Relaxed structures: Sr2HfRuO6

The Ru and Hf atoms of Sr2HfRuO6 were arranged in different patterns on the sites that they share. All patterns used one cell of 20 atoms with 4 of these sites, and the atoms and the lattice relaxed.

Sr2HfRuO6 (P4/mcc), unstable to distortion according to a learned potential, relaxed in LDA (VASP):
{"group": "P4/mcc", "cell": {"a": 5.588, "c": 7.919}, "sites": [["Hf", "2b", 0, 0, 0], ["O", "2a", 0, 0, 0.25], ["O", "2c", 0.5, 0.5, 0.25], ["O", "8m", 0.2158, 0.2924, 0.5], ["Ru", "2d", 0.5, 0.5, 0], ["Sr", "4f", 0, 0.5, 0.25]]}

Sr2HfRuO6 (P4/mbm), relaxed in LDA (VASP):
{"group": "P4/mbm", "cell": {"a": 5.512, "c": 8.049}, "sites": [["Hf", "2a", 0, 0, 0], ["O", "4e", 0, 0, 0.2535], ["O", "4g", 0.1799, 0.6799, 0], ["O", "4h", 0.2366, 0.2634, 0.5], ["Ru", "2b", 0, 0, 0.5], ["Sr", "4f", 0, 0.5, 0.2608]]}
